Hexagonal Mn2RhN from first principles

This crystal was built from Mn2IrN (P-6m2) by replacing Ir by Rh.

Our DFT code relaxed the cell in r2SCAN, with our DFT code's soft PAW datasets, plane waves to 500 eV, Gaussian smearing of 0.1 eV. That geometry also served for the hybrid HSE06 (our DFT code). A copy was also relaxed with PBEsol (our DFT code) and the machine-learned potential SevenNet-0.

Computing times, on virtual CPUs of a shared Intel Xeon server
Method | k-points | One run
r2SCAN (our DFT code) | 17×17×6 | 69 s on 1 CPU
r2SCAN (VASP) | 17×17×6 | not given
PBEsol (our DFT code) | 17×17×6 | 50 s on 1 CPU
r2SCAN+rVV10 (our DFT code) | 17×17×6 | 32 s on 1 CPU
HSE06 (our DFT code) | 14×14×5 | 56 s on 4 CPUs
HSEsol (our DFT code) | 9×9×3 | 71 s on 1 CPU
HSE06 (VASP) | 9×9×3 | not given
RPA@PBEsol (VASP) | n/a | not given
SevenNet-0 | n/a | under 1 s on 1 CPU
PBEsol+DMFT (w2dynamics) | 28×28×10 | not given
One run is the wall time to compute the 4-atom cell from scratch, at fixed geometry with those k-points, plus any analysis of its bands, orbitals and charges, which differs between methods. The RPA's time for a cell covers about twenty starts of its program, on the primitive cell and several k-meshes, which count as one run. DMFT's k-points and times are for primitive cells, which can have fewer atoms, and one run covers its bands and all the iterations of its loop.

The properties listed below are for a state with no moment on Mn. The formation energy's elemental references include antiferromagnetic fcc Mn. The Fermi velocity is from interpolated bands, which at times puts it 10 to 20% too low. HSE06 tends to make a metal's bands too wide and its moments too large, so a GGA is often nearer to measurement. The density of states is a broadened average over interpolated bands, and can be 20% or more from the value at the Fermi level itself. A review of the runs doubts the formation energy, density of states and mean Fermi velocity from r2SCAN (our DFT code), r2SCAN+rVV10 (our DFT code), HSE06 (our DFT code), HSEsol (our DFT code) and HSE06 (VASP), as a missing or small moment may come from starting with too little spin, or none.

Property | Method and value
Formation energy (eV/atom) | r2SCAN gives −0.042, PBEsol gives −0.353, SevenNet-0 gives −0.203
Volume per atom (Å³) | r2SCAN gives 9.91, PBEsol gives 9.77, SevenNet-0 gives 10.95
Bulk modulus (GPa) | SevenNet-0 gives 309
Density of states at E_F (states/eV per atom) | r2SCAN gives 1.13, HSE06 gives 0.74, PBEsol gives 1.15
Mean Fermi velocity (10⁵ m/s) | r2SCAN gives 2.7, HSE06 gives 3.5, PBEsol gives 2.8

It has no band gap in r2SCAN, and the states at the Fermi level are mainly Mn d and Rh d. It has none in HSE06 either. Dynamical mean-field theory (PBEsol+DMFT in w2dynamics; U = 6.8 eV and J = 0.76 eV on Mn d; U = 4.5 eV and J = 0.67 eV on Rh d; a static U of 6 eV on N p) describes the paramagnet at 600 K. Such results depend on U and J, and some true Mott insulators stay metals. The paramagnet is a Fermi liquid. It has a mass enhancement of 1.9 and unscreened d moments of up to 0.9 μB.

At 0 K, SevenNet-0 finds no imaginary vibration in a supercell of 64 atoms. The RPA's numerical error is about 5 meV per atom in a crystal with a clear gap and 15 in one without (40 in a magnetic metal), or at times three times that, so it doesn't resolve smaller differences. Its formation energies count from magnetic elements whose own energies can be 0.1 to 0.2 eV per atom off. In RPA@PBEsol (VASP), at the r2SCAN geometry and so with some strain energy, this crystal's formation energy from the elements is −0.196 eV/atom.

The crystal is hexagonal (P-6m2). Its primitive cell in POSCAR format:
Mn2RhN
1.0
2.6343 0 0
-1.3171 2.2814 0
0 0 6.5944
N Mn Rh
1 2 1
Direct
0.3333 0.6667 0.5
0 0 0.3153
0 0 0.6847
0.3333 0.6667 0